In2Sn7 (P-31m)

The starting structure is a calculated one from the Alexandria database (agm005532499).

Structure relaxed by r2SCAN in the program VASP. Relaxed separately: PBEsol (VASP), the machine-learned potential MACE-MPA-0 and vdW-DF2 (VASP).

Computing times, on virtual CPUs of a shared Intel Xeon server
Method | k-points | One run
r2SCAN (VASP) | 7×7×4 | not given
r2SCAN (GPAW) | 7×7×4 | 17 min on 8 CPUs
PBEsol (VASP) | 7×7×4 | not given
vdW-DF2 (VASP) | 7×7×4 | not given
rSCAN (VASP) | 7×7×4 | not given
HSE06 (VASP) | 6×6×4 | not given
MACE-MPA-0 | n/a | under 1 s on 1 CPU
One run is the wall time to compute the 9-atom cell from scratch, at fixed geometry with those k-points, plus any analysis of its bands, orbitals and charges, which differs between methods. HSE06 (VASP) takes its exact exchange from every second k-point along each axis.

vdW-DF2 is the second nonlocal van der Waals functional, made for molecules. The density of states is a broadened average over interpolated bands, and can be 20% or more from the value at the Fermi level itself. A review of the runs doubts the density of states from HSE06 (VASP), as the k-mesh, or the interpolation on it, may be too coarse.

Trigonal, P-31m (No. 162), with a = 5.791 Å, c = 8.449 Å
In 2c (1/3, 2/3, 0)
Sn 1a (0, 0, 0), 6k (0, 0.3318, 0.338)

Formation energy (eV/atom): r2SCAN gives 0.182, PBEsol gives −0.009, MACE-MPA-0 gives 0.031, vdW-DF2 gives 0.130
Volume per atom (Å³): r2SCAN gives 27.26, PBEsol gives 26.38, MACE-MPA-0 gives 27.53, vdW-DF2 gives 32.97
Bulk modulus (GPa): MACE-MPA-0 gives 44
Density of states at E_F (states/eV per atom): r2SCAN gives 0.42, PBEsol gives 0.44, vdW-DF2 gives 0.48

It has no band gap in r2SCAN. It has none in HSE06 either.

At 0 K, MACE-MPA-0 finds no imaginary vibration in a supercell of 72 atoms. In r2SCAN it is unstable against its elements.